Relaxed structures: VN

One point defect at a time was put into VN: V vacancy (site 1 of 2); V vacancy (site 2 of 2). The perfect cell has 32 atoms. Its lattice was held, and the atoms relaxed.

A neutral V vacancy (site 1 of 2) in VN (P63/mmc), 32-atom cell, relaxed in PBE (VASP):
{"group": "P-6m2", "cell": {"a": 5.502, "c": 10.592}, "sites": [["N", "2g", 0, 0, 0.376], ["N", "2h", "1/3", "2/3", 0.1207], ["N", "6n", 0.3193, 0.1597, 0.129], ["N", "6n", 0.5004, 0.0009, 0.3759], ["V", "1f", "2/3", "1/3", 0.5], ["V", "2i", "2/3", "1/3", 0.2345], ["V", "3j", 0.1621, 0.3242, 0], ["V", "3k", 0.1673, 0.3347, 0.5], ["V", "6n", 0.1658, 0.3315, 0.2496]]}

A neutral V vacancy (site 2 of 2) in VN (P63/mmc), 32-atom cell, spin-polarized, relaxed in PBE (VASP):
{"group": "P-3m1", "cell": {"a": 5.502, "c": 10.592}, "sites": [["N", "2d", "1/3", "2/3", 0.6248], ["N", "2d", "1/3", "2/3", 0.8744], ["N", "6i", 0.166, 0.332, 0.1274], ["N", "6i", 0.1715, 0.343, 0.3737], ["V", "1a", 0, 0, 0], ["V", "2c", 0, 0, 0.2588], ["V", "3e", 0, 0.5, 0], ["V", "3f", 0, 0.5, 0.5], ["V", "6i", 0.0025, 0.5013, 0.2519]]}
